Relaxed structures: ScPb2NbO6

Biaxial strain was applied to ScPb2NbO6 in the (010) plane. Positive strain is tensile. Indices refer to the conventional cell of the ordered crystal (Pmm2). On the tetragonal axes of the simpler crystal in which Sc and Nb aren't told apart, (010) is of the type {100}. The atoms and the rest of the lattice relaxed, so that the only stress is the imposed one.

ScPb2NbO6 (Pmm2), unstable to distortion according to a learned potential, relaxed in PBE:
{"group": "Pmm2", "cell": {"a": 4.006, "b": 8.083, "c": 4.485}, "sites": [["Nb", "1c", 0.5, 0, 0.4183], ["O", "1a", 0, 0, 0.5005], ["O", "1b", 0, 0.5, 0.5182], ["O", "1c", 0.5, 0, 0.0161], ["O", "1d", 0.5, 0.5, 0.9794], ["O", "2h", 0.5, 0.2381, 0.5163], ["Pb", "2g", 0, 0.2765, 0.8665], ["Sc", "1d", 0.5, 0.5, 0.4216]]}

ScPb2NbO6 (Pmm2), -1.5% biaxial strain in the (010) plane, relaxed in PBE:
{"group": "Pmm2", "cell": {"a": 3.946, "b": 8.17, "c": 4.418}, "sites": [["Nb", "1c", 0.5, 0, 0.4199], ["O", "1a", 0, 0, 0.5066], ["O", "1b", 0, 0.5, 0.52], ["O", "1c", 0.5, 0, 0.0105], ["O", "1d", 0.5, 0.5, 0.974], ["O", "2h", 0.5, 0.2379, 0.5102], ["Pb", "2g", 0, 0.2771, 0.8721], ["Sc", "1d", 0.5, 0.5, 0.4239]]}

ScPb2NbO6 (Pmm2), -3% biaxial strain in the (010) plane, relaxed in PBE:
{"group": "Pmm2", "cell": {"a": 3.886, "b": 8.26, "c": 4.35}, "sites": [["Nb", "1c", 0.5, 0, 0.4216], ["O", "1a", 0, 0, 0.514], ["O", "1b", 0, 0.5, 0.5221], ["O", "1c", 0.5, 0, 0.0048], ["O", "1d", 0.5, 0.5, 0.969], ["O", "2h", 0.5, 0.2377, 0.5039], ["Pb", "2g", 0, 0.2776, 0.8775], ["Sc", "1d", 0.5, 0.5, 0.4253]]}

ScPb2NbO6 (Pmm2), -4.5% biaxial strain in the (010) plane, relaxed in PBE:
{"group": "Pmm2", "cell": {"a": 3.826, "b": 8.354, "c": 4.283}, "sites": [["Nb", "1c", 0.5, 0, 0.4234], ["O", "1a", 0, 0, 0.5225], ["O", "1b", 0, 0.5, 0.5248], ["O", "1c", 0.5, 0, 0.9993], ["O", "1d", 0.5, 0.5, 0.9643], ["O", "2h", 0.5, 0.2373, 0.4974], ["Pb", "2g", 0, 0.278, 0.8824], ["Sc", "1d", 0.5, 0.5, 0.4257]]}

ScPb2NbO6 (Pmm2), -4.5% biaxial strain in the (010) plane, other dimensions held, relaxed in PBE:
{"group": "Pmm2", "cell": {"a": 3.826, "b": 8.083, "c": 4.283}, "sites": [["Nb", "1c", 0.5, 0, 0.4169], ["O", "1a", 0, 0, 0.5148], ["O", "1b", 0, 0.5, 0.525], ["O", "1c", 0.5, 0, 0.9912], ["O", "1d", 0.5, 0.5, 0.9654], ["O", "2h", 0.5, 0.2392, 0.5], ["Pb", "2g", 0, 0.2761, 0.8895], ["Sc", "1d", 0.5, 0.5, 0.4273]]}
